Relaxed structures: Nb3TiC2Ge2

In Nb3TiC2Ge2, every Nb atom was replaced by V, Mo or Hf. Each began in the structure of Nb3TiC2Ge2, and the atoms and the lattice relaxed within its symmetry.

Nb3TiC2Ge2 (P3m1), relaxed in optB88-vdW (VASP):
{"group": "P3m1", "cell": {"a": 3.219, "c": 12.831}, "sites": [["C", "1c", "2/3", "1/3", 0.409], ["C", "1c", "2/3", "1/3", 0.9148], ["Ge", "1a", 0, 0, 0.6606], ["Ge", "1b", "1/3", "2/3", 0.1554], ["Nb", "1a", 0, 0, 0.3158], ["Nb", "1b", "1/3", "2/3", 0.5027], ["Nb", "1b", "1/3", "2/3", 0.819], ["Ti", "1a", 0, 0, 0.9999]]}

Nb3TiC2Ge2 (P3m1), relaxed in vdW-DF2 (VASP):
{"group": "P3m1", "cell": {"a": 3.287, "c": 12.97}, "sites": [["C", "1c", "2/3", "1/3", 0.4092], ["C", "1c", "2/3", "1/3", 0.9139], ["Ge", "1a", 0, 0, 0.6605], ["Ge", "1b", "1/3", "2/3", 0.1561], ["Nb", "1a", 0, 0, 0.3174], ["Nb", "1b", "1/3", "2/3", 0.5018], ["Nb", "1b", "1/3", "2/3", 0.8196], ["Ti", "1a", 0, 0, 0.9987]]}

Nb3TiC2Ge2 (P3m1), relaxed in HSE03 (our DFT code):
{"group": "P3m1", "cell": {"a": 3.176, "c": 12.752}, "sites": [["C", "1c", "2/3", "1/3", 0.4093], ["C", "1c", "2/3", "1/3", 0.9139], ["Ge", "1a", 0, 0, 0.6603], ["Ge", "1b", "1/3", "2/3", 0.1563], ["Nb", "1a", 0, 0, 0.3172], ["Nb", "1b", "1/3", "2/3", 0.5018], ["Nb", "1b", "1/3", "2/3", 0.8193], ["Ti", "1a", 0, 0, 0.9991]]}

V3TiC2Ge2 (P3m1), relaxed in vdW-DF2 (VASP):
{"group": "P3m1", "cell": {"a": 3.115, "c": 12.503}, "sites": [["C", "1c", "2/3", "1/3", 0.4123], ["C", "1c", "2/3", "1/3", 0.9027], ["Ge", "1a", 0, 0, 0.6572], ["Ge", "1b", "1/3", "2/3", 0.1667], ["Ti", "1a", 0, 0, 0.9961], ["V", "1a", 0, 0, 0.328], ["V", "1b", "1/3", "2/3", 0.4972], ["V", "1b", "1/3", "2/3", 0.8169]]}

V3TiC2Ge2 (P3m1), relaxed in r2SCAN+SOC (our DFT code):
{"group": "P3m1", "cell": {"a": 3.02, "c": 12.243}, "sites": [["C", "1c", "2/3", "1/3", 0.4126], ["C", "1c", "2/3", "1/3", 0.9021], ["Ge", "1a", 0, 0, 0.6569], ["Ge", "1b", "1/3", "2/3", 0.1672], ["Ti", "1a", 0, 0, 0.9979], ["V", "1a", 0, 0, 0.3266], ["V", "1b", "1/3", "2/3", 0.4995], ["V", "1b", "1/3", "2/3", 0.8145]]}

V3TiC2Ge2 (P3m1), relaxed in HSE03 (our DFT code):
{"group": "P3m1", "cell": {"a": 3.007, "c": 12.148}, "sites": [["C", "1c", "2/3", "1/3", 0.413], ["C", "1c", "2/3", "1/3", 0.9015], ["Ge", "1a", 0, 0, 0.6569], ["Ge", "1b", "1/3", "2/3", 0.1676], ["Ti", "1a", 0, 0, 0.9965], ["V", "1a", 0, 0, 0.3272], ["V", "1b", "1/3", "2/3", 0.4997], ["V", "1b", "1/3", "2/3", 0.8148]]}

Mo3TiC2Ge2 (P3m1), relaxed in PBEsol (our DFT code):
{"group": "P3m1", "cell": {"a": 3.104, "c": 12.463}, "sites": [["C", "1c", "2/3", "1/3", 0.4095], ["C", "1c", "2/3", "1/3", 0.91], ["Ge", "1a", 0, 0, 0.6593], ["Ge", "1b", "1/3", "2/3", 0.1618], ["Mo", "1a", 0, 0, 0.319], ["Mo", "1b", "1/3", "2/3", 0.4982], ["Mo", "1b", "1/3", "2/3", 0.8202], ["Ti", "1a", 0, 0, 0.9992]]}

Mo3TiC2Ge2 (P3m1), relaxed in vdW-DF2 (VASP):
{"group": "P3m1", "cell": {"a": 3.237, "c": 12.696}, "sites": [["C", "1c", "2/3", "1/3", 0.4097], ["C", "1c", "2/3", "1/3", 0.9109], ["Ge", "1a", 0, 0, 0.6592], ["Ge", "1b", "1/3", "2/3", 0.162], ["Mo", "1a", 0, 0, 0.3194], ["Mo", "1b", "1/3", "2/3", 0.4968], ["Mo", "1b", "1/3", "2/3", 0.8212], ["Ti", "1a", 0, 0, 0.9979]]}

Mo3TiC2Ge2 (P3m1), relaxed in r2SCAN+SOC (our DFT code):
{"group": "P3m1", "cell": {"a": 3.144, "c": 12.39}, "sites": [["C", "1c", "2/3", "1/3", 0.41], ["C", "1c", "2/3", "1/3", 0.9097], ["Ge", "1a", 0, 0, 0.6592], ["Ge", "1b", "1/3", "2/3", 0.1626], ["Mo", "1a", 0, 0, 0.3191], ["Mo", "1b", "1/3", "2/3", 0.4983], ["Mo", "1b", "1/3", "2/3", 0.8192], ["Ti", "1a", 0, 0, 0.9991]]}

Mo3TiC2Ge2 (P3m1), relaxed in HSE06 (our DFT code):
{"group": "P3m1", "cell": {"a": 3.112, "c": 12.43}, "sites": [["C", "1c", "2/3", "1/3", 0.4097], ["C", "1c", "2/3", "1/3", 0.9103], ["Ge", "1a", 0, 0, 0.6595], ["Ge", "1b", "1/3", "2/3", 0.1629], ["Mo", "1a", 0, 0, 0.3188], ["Mo", "1b", "1/3", "2/3", 0.4971], ["Mo", "1b", "1/3", "2/3", 0.8202], ["Ti", "1a", 0, 0, 0.9987]]}

Mo3TiC2Ge2 (P3m1), relaxed in HSE03 (our DFT code):
{"group": "P3m1", "cell": {"a": 3.113, "c": 12.448}, "sites": [["C", "1c", "2/3", "1/3", 0.4097], ["C", "1c", "2/3", "1/3", 0.9102], ["Ge", "1a", 0, 0, 0.6594], ["Ge", "1b", "1/3", "2/3", 0.1628], ["Mo", "1a", 0, 0, 0.319], ["Mo", "1b", "1/3", "2/3", 0.4972], ["Mo", "1b", "1/3", "2/3", 0.8203], ["Ti", "1a", 0, 0, 0.9986]]}

Hf3TiC2Ge2 (P3m1), relaxed in PBEsol (our DFT code):
{"group": "P3m1", "cell": {"a": 3.214, "c": 13.328}, "sites": [["C", "1c", "2/3", "1/3", 0.4069], ["C", "1c", "2/3", "1/3", 0.9184], ["Ge", "1a", 0, 0, 0.6625], ["Ge", "1b", "1/3", "2/3", 0.1509], ["Hf", "1a", 0, 0, 0.3121], ["Hf", "1b", "1/3", "2/3", 0.5015], ["Hf", "1b", "1/3", "2/3", 0.8235], ["Ti", "1a", 0, 0, 0.0012]]}

Hf3TiC2Ge2 (P3m1), relaxed in optB88-vdW (VASP):
{"group": "P3m1", "cell": {"a": 3.258, "c": 13.421}, "sites": [["C", "1c", "2/3", "1/3", 0.4071], ["C", "1c", "2/3", "1/3", 0.918], ["Ge", "1a", 0, 0, 0.6625], ["Ge", "1b", "1/3", "2/3", 0.1509], ["Hf", "1a", 0, 0, 0.3128], ["Hf", "1b", "1/3", "2/3", 0.5011], ["Hf", "1b", "1/3", "2/3", 0.824], ["Ti", "1a", 0, 0, 0.0008]]}

Hf3TiC2Ge2 (P3m1), relaxed in vdW-DF2 (VASP):
{"group": "P3m1", "cell": {"a": 3.334, "c": 13.595}, "sites": [["C", "1c", "2/3", "1/3", 0.4074], ["C", "1c", "2/3", "1/3", 0.9175], ["Ge", "1a", 0, 0, 0.6625], ["Ge", "1b", "1/3", "2/3", 0.1511], ["Hf", "1a", 0, 0, 0.3134], ["Hf", "1b", "1/3", "2/3", 0.5009], ["Hf", "1b", "1/3", "2/3", 0.8244], ["Ti", "1a", 0, 0, 0.0001]]}

Hf3TiC2Ge2 (P3m1), relaxed in r2SCAN+SOC (our DFT code):
{"group": "P3m1", "cell": {"a": 3.246, "c": 13.325}, "sites": [["C", "1c", "2/3", "1/3", 0.4072], ["C", "1c", "2/3", "1/3", 0.9178], ["Ge", "1a", 0, 0, 0.6624], ["Ge", "1b", "1/3", "2/3", 0.1514], ["Hf", "1a", 0, 0, 0.3123], ["Hf", "1b", "1/3", "2/3", 0.5018], ["Hf", "1b", "1/3", "2/3", 0.8231], ["Ti", "1a", 0, 0, 0.0013]]}

Hf3TiC2Ge2 (P3m1), relaxed in HSE06 (our DFT code):
{"group": "P3m1", "cell": {"a": 3.233, "c": 13.414}, "sites": [["C", "1c", "2/3", "1/3", 0.4069], ["C", "1c", "2/3", "1/3", 0.919], ["Ge", "1a", 0, 0, 0.6624], ["Ge", "1b", "1/3", "2/3", 0.1508], ["Hf", "1a", 0, 0, 0.3128], ["Hf", "1b", "1/3", "2/3", 0.501], ["Hf", "1b", "1/3", "2/3", 0.824], ["Ti", "1a", 0, 0, 0.0003]]}

Hf3TiC2Ge2 (P3m1), relaxed in HSE03 (our DFT code):
{"group": "P3m1", "cell": {"a": 3.236, "c": 13.423}, "sites": [["C", "1c", "2/3", "1/3", 0.4069], ["C", "1c", "2/3", "1/3", 0.919], ["Ge", "1a", 0, 0, 0.6624], ["Ge", "1b", "1/3", "2/3", 0.1508], ["Hf", "1a", 0, 0, 0.3129], ["Hf", "1b", "1/3", "2/3", 0.5009], ["Hf", "1b", "1/3", "2/3", 0.824], ["Ti", "1a", 0, 0, 0.0003]]}

Mo3TiC2Ge2 (P3m1), held on the lattice of Nb3TiC2Ge2, relaxed in r2SCAN (our DFT code):
{"group": "P3m1", "cell": {"a": 3.2, "c": 12.713}, "sites": [["C", "1c", "2/3", "1/3", 0.4105], ["C", "1c", "2/3", "1/3", 0.9084], ["Ge", "1a", 0, 0, 0.6587], ["Ge", "1b", "1/3", "2/3", 0.165], ["Mo", "1a", 0, 0, 0.3217], ["Mo", "1b", "1/3", "2/3", 0.4961], ["Mo", "1b", "1/3", "2/3", 0.8208], ["Ti", "1a", 0, 0, 0.9959]]}

Mo3TiC2Ge2 (P3m1), held on the lattice of Nb3TiC2Ge2, relaxed in PBEsol (our DFT code):
{"group": "P3m1", "cell": {"a": 3.16, "c": 12.762}, "sites": [["C", "1c", "2/3", "1/3", 0.41], ["C", "1c", "2/3", "1/3", 0.9088], ["Ge", "1a", 0, 0, 0.6587], ["Ge", "1b", "1/3", "2/3", 0.1642], ["Mo", "1a", 0, 0, 0.3216], ["Mo", "1b", "1/3", "2/3", 0.4961], ["Mo", "1b", "1/3", "2/3", 0.8216], ["Ti", "1a", 0, 0, 0.9963]]}

Mo3TiC2Ge2 (P3m1), held on the lattice of Nb3TiC2Ge2, relaxed in vdW-DF2 (VASP):
{"group": "P3m1", "cell": {"a": 3.288, "c": 12.969}, "sites": [["C", "1c", "2/3", "1/3", 0.4101], ["C", "1c", "2/3", "1/3", 0.91], ["Ge", "1a", 0, 0, 0.6587], ["Ge", "1b", "1/3", "2/3", 0.164], ["Mo", "1a", 0, 0, 0.3216], ["Mo", "1b", "1/3", "2/3", 0.4946], ["Mo", "1b", "1/3", "2/3", 0.8231], ["Ti", "1a", 0, 0, 0.995]]}

Mo3TiC2Ge2 (P3m1), held on the lattice of Nb3TiC2Ge2, relaxed in r2SCAN+SOC (our DFT code):
{"group": "P3m1", "cell": {"a": 3.2, "c": 12.712}, "sites": [["C", "1c", "2/3", "1/3", 0.4105], ["C", "1c", "2/3", "1/3", 0.9084], ["Ge", "1a", 0, 0, 0.6587], ["Ge", "1b", "1/3", "2/3", 0.165], ["Mo", "1a", 0, 0, 0.3217], ["Mo", "1b", "1/3", "2/3", 0.4961], ["Mo", "1b", "1/3", "2/3", 0.8208], ["Ti", "1a", 0, 0, 0.9959]]}

Mo3TiC2Ge2 (P3m1), held on the lattice of Nb3TiC2Ge2, relaxed in HSE06 (our DFT code):
{"group": "P3m1", "cell": {"a": 3.176, "c": 12.725}, "sites": [["C", "1c", "2/3", "1/3", 0.4104], ["C", "1c", "2/3", "1/3", 0.9089], ["Ge", "1a", 0, 0, 0.6589], ["Ge", "1b", "1/3", "2/3", 0.1655], ["Mo", "1a", 0, 0, 0.3218], ["Mo", "1b", "1/3", "2/3", 0.4947], ["Mo", "1b", "1/3", "2/3", 0.8219], ["Ti", "1a", 0, 0, 0.9951]]}

Mo3TiC2Ge2 (P3m1), held on the lattice of Nb3TiC2Ge2, relaxed in HSE03 (our DFT code):
{"group": "P3m1", "cell": {"a": 3.176, "c": 12.752}, "sites": [["C", "1c", "2/3", "1/3", 0.4103], ["C", "1c", "2/3", "1/3", 0.9089], ["Ge", "1a", 0, 0, 0.6587], ["Ge", "1b", "1/3", "2/3", 0.1654], ["Mo", "1a", 0, 0, 0.322], ["Mo", "1b", "1/3", "2/3", 0.4947], ["Mo", "1b", "1/3", "2/3", 0.8221], ["Ti", "1a", 0, 0, 0.9951]]}
